Trigonal YSc4In2N7 from first principles

The starting structure is that of ScN (Fm-3m), with 2/7 of the Sc replaced by In and 1/7 of the Sc replaced by Y in one ordered arrangement.

How was it computed?
VASP relaxed the cell in PBEsol, with PBE PAW potentials (N, Sc_sv, Y_sv, In_d), a 520 eV cutoff, Gaussian smearing of 0.02 eV. A copy was also relaxed with the machine-learned potential PET-OMAD-S.

Computing times, on virtual CPUs of a shared server
Method | k-points | One run
PBEsol (VASP) | 8×8×8 | 3.3 min on 4 CPUs
PET-OMAD-S | n/a | under 1 s on 1 CPU
One run is the wall time to compute the 14-atom cell from scratch, at fixed geometry with those k-points, plus any analysis of its bands, orbitals and charges, which differs between methods.

What does the calculation predict?
Property | PBEsol | PET-OMAD-S
Band gap (eV) | 0.68 | n/a
Formation energy (eV/atom) | −1.384 | −1.387
Volume per atom (Å³) | 12.02 | 11.98
Bulk modulus (GPa) | n/a | 186
Harmonic-mean electron mass (m_e) | 0.474 | n/a
Harmonic-mean hole mass (m_e) | 0.40 | n/a

In PBEsol the gap is indirect; the valence edge is mainly N p; the conduction edge is mainly Sc d and Y d.

What is known of its stability?
At 0 K, PET-OMAD-S finds no imaginary vibration in a supercell of 56 atoms.

Where are the atoms?
The crystal is trigonal (R3m). Its primitive cell in POSCAR format:
YSc4In2N7
1.0
0.2878 -2.8053 -1.6281
0 0 -3.2563
18.1341 2.8053 1.6281
N Sc Y In
7 4 1 2
Direct
0.6404 0.6404 0.9211
0.9273 0.9273 0.7818
0.215 0.215 0.6451
0.4988 0.4988 0.4964
0.7866 0.7866 0.3597
0.0743 0.0743 0.223
0.3583 0.3583 0.075
0.2836 0.2836 0.8507
0.5704 0.5704 0.7113
0.143 0.143 0.4291
0.4298 0.4298 0.2893
0.9997 0.9997 0.9991
0.8567 0.8567 0.5702
0.716 0.716 0.1481

Y has 6 N at 2.34 to 2.36 Å; Sc has 6 N at 2.24 to 2.28 Å; In has 6 N at 2.31 to 2.33 Å.